CoNi3In4 (Im-3m)

CoNi3In4 was built from NiIn (Pm-3m) by replacing 25% of the Ni by Pd in an ordered pattern, then replacing Pd by Co.

Structure relaxed by r2SCAN in our DFT code. Also run on that structure: PBEsol+SOC (VASP). Relaxed separately: the hybrid HSE06 (our DFT code) and PBEsol (our DFT code).

Computing times, on virtual CPUs of a shared AMD EPYC server
Method | k-points | One run
r2SCAN (our DFT code) | 8×8×8 | 77 s on 1 CPU
PBEsol (our DFT code) | 8×8×8 | 45 s on 1 CPU
PBEsol+SOC (VASP) | 8×8×8 | not given
r2SCAN+rVV10 (our DFT code) | 8×8×8 | 56 s on 1 CPU
HSE06 (our DFT code) | 7×7×7 | 2.4 min on 12 CPUs
HSE12 (our DFT code) | 7×7×7 | 2.8 min on 12 CPUs
One run is the wall time to compute the 8-atom cell from scratch, at fixed geometry with those k-points, plus any analysis of its bands, orbitals and charges, which differs between methods.

r2SCAN tends to overstate a metal's moments. HSE06 tends to make a metal's bands too wide and its moments too large, so a GGA is often nearer to measurement. The density of states is a broadened average over interpolated bands, and can be 20% or more from the value at the Fermi level itself. Bulk CoNi3In4 was computed with parallel spins. At its relaxed geometry under PBEsol, the lower of two antiparallel starts ends within 15 meV per magnetic atom, so the true order is left open. That test may not hold for r2SCAN, which finds much larger moments.

The crystal is cubic (Im-3m). Its primitive cell in fractional coordinates:
a, b, c = 5.408, 5.408, 5.408 Å; α, β, γ = 109.47°, 109.47°, 109.47°
Co 0 0 0
Ni 0 0.5 0.5
Ni 0.5 0 0.5
Ni 0.5 0.5 0
In 0.5 0 0
In 0.5 0.5 0.5
In 0 0 0.5
In 0 0.5 0

At 0 K, r2SCAN finds no imaginary vibration at the zone centre.

Property | r2SCAN | HSE06 | PBEsol | PBEsol+SOC
Formation energy (eV/atom) | −0.061 | −0.184 | −0.067 | n/a
Spin moment per atom (μB) | 0.21 | 0.22 | 0.14 | 0.14
Volume per atom (Å³) | 15.22 | 15.41 | 14.87 | n/a
Bulk modulus (GPa) | n/a | 122 | 137 | n/a
Density of states at E_F (states/eV per atom) | 0.34 | 0.21 | 0.64 | 0.64
Shear modulus (GPa) | n/a | n/a | 41 | n/a

It has no band gap in r2SCAN, and the states at the Fermi level are mainly Ni d and In p. It has none in HSE06 or HSE12 either.